CaInCrF6 (P312)

This crystal was modelled from CaInVF6 (P312) by replacing V by Cr.

How was it computed?
We optimised the atoms and lattice with plane-wave PBEsol in our DFT code, keeping the symmetry. For comparison we relaxed it with the hybrid HSE06 (our DFT code) and the machine-learned potential SevenNet-l3i5.

Computing times, on virtual CPUs of a shared Intel Xeon server
Method | k-points | One run
PBEsol (our DFT code) | 7×7×6 | 2.8 min on 1 CPU
r2SCAN (our DFT code) | 7×7×6 | 2.5 min on 1 CPU
HSE06 (our DFT code) | 7×7×6 | 2.9 min on 12 CPUs
HSE06 (VASP) | 6×6×6 | not given
SevenNet-l3i5 | n/a | under 1 s on 1 CPU
PBEsol+DMFT (w2dynamics) | 8×8×6 | not given
One run is the wall time to compute the 9-atom cell from scratch, at fixed geometry with those k-points, plus any analysis of its bands, orbitals and charges, which differs between methods. HSE06 (VASP) takes its exact exchange from every second k-point along each axis. DMFT's k-points and times are for primitive cells, which can have fewer atoms, and one run covers its bands and all the iterations of its loop.

Bulk CaInCrF6 was computed with parallel spins. At its relaxed geometry under PBEsol, the lower of two antiparallel starts ends within 15 meV per magnetic atom, so the true order is left open.

Where are the atoms?
The crystal is trigonal (P312). Its primitive cell in POSCAR format:
CaInCrF6
1.0
0 2.8156 -4.8768
0 2.8156 4.8768
5.6388 0 0
F Ca Cr In
6 1 1 1
Direct
0.3772 0.0602 0.8093
0.9398 0.3171 0.8093
0.6829 0.6228 0.8093
0.9398 0.6228 0.1907
0.6829 0.0602 0.1907
0.3772 0.3171 0.1907
0 0 0
0.6667 0.3333 0
0.3333 0.6667 0.5

What does the calculation predict?
Band gap (eV): PBEsol gives 1.95, HSE06 gives 4.58
Formation energy (eV/atom): PBEsol gives −2.809, HSE06 gives −3.076
Spin moment per atom (μB): PBEsol gives 0.33, HSE06 gives 0.33
Volume per atom (Å³): PBEsol gives 17.21, HSE06 gives 18.18, SevenNet-l3i5 gives 18.24
Bulk modulus (GPa): PBEsol gives 33, SevenNet-l3i5 gives 30
Harmonic-mean electron mass (m_e): PBEsol gives 2.069, HSE06 gives 1.612

In PBEsol the valence edge is mainly Cr d and F p; the conduction edge is mainly Cr d. SOGGA11 in the program VASP has no result, as it relaxes the parent to another structure. Dynamical mean-field theory (PBEsol+DMFT in w2dynamics; U = 5.7 eV and J = 0.7 eV on Cr d; a static U of 12 eV on F p) describes the paramagnet at 600 K. Such results depend on U and J, and a gap is typically 0.6 eV off. The paramagnet is an insulator, whose states are 1% Cr d just below the gap and 91% just above. It has a gap of about 2.9 eV and unscreened d moments of up to 2.9 μB.

What is known of its stability?
At 0 K, PBEsol finds no imaginary vibration at the zone centre.